Trigonal AgAu8Cu6 from first principles

AgAu8Cu6 was built from Au3Cu2 (P-3m1) by replacing 11.1% of the Au by Ag in an ordered pattern.

Method
VASP relaxed the cell in PBEsol, with PBE PAW potentials (Cu, Ag, Au), a 500 eV cutoff, Gaussian smearing of 0.1 eV. A copy was also relaxed with the machine-learned potential PET-MAD-S 1.6.

Computing times, on virtual CPUs of a shared Intel Xeon server
Method | k-points | One run
PBEsol (VASP) | 5×5×5 | 2.8 min on 4 CPUs
PET-MAD-S 1.6 | n/a | under 1 s on 1 CPU
One run is the wall time to compute the 15-atom cell from scratch, at fixed geometry with those k-points, plus any analysis of its bands, orbitals and charges, which differs between methods.

The density of states is a broadened average over interpolated bands, and can be 20% or more from the value at the Fermi level itself.

Structure
The crystal is trigonal (R-3). Its primitive cell in fractional coordinates:
a, b, c = 6.689, 6.689, 6.689 Å; α, β, γ = 66.18°, 66.18°, 66.18°
Cu 0.7183 0.0472 0.3908
Cu 0.0472 0.3908 0.7183
Cu 0.3908 0.7183 0.0472
Cu 0.9528 0.6092 0.2817
Cu 0.2817 0.9528 0.6092
Cu 0.6092 0.2817 0.9528
Ag 0 0 0
Au 0.3395 0.3395 0.3395
Au 0.6605 0.6605 0.6605
Au 0.882 0.2128 0.5567
Au 0.2128 0.5567 0.882
Au 0.5567 0.882 0.2128
Au 0.7872 0.4433 0.118
Au 0.118 0.7872 0.4433
Au 0.4433 0.118 0.7872

Stability
At 0 K, PET-MAD-S 1.6 finds no imaginary vibration at the zone centre. In PBEsol it is unstable against its elements.

Properties
Formation energy (eV/atom): PBEsol gives 0.075, PET-MAD-S 1.6 gives 0.065
Volume per atom (Å³): PBEsol gives 15.99, PET-MAD-S 1.6 gives 16.44
Bulk modulus (GPa): PET-MAD-S 1.6 gives 114
Density of states within 0.4 eV of E_F (states/eV per atom): PBEsol gives 0.32

It has no band gap in PBEsol. The force field EAM has no result, as it relaxes the crystal to another structure.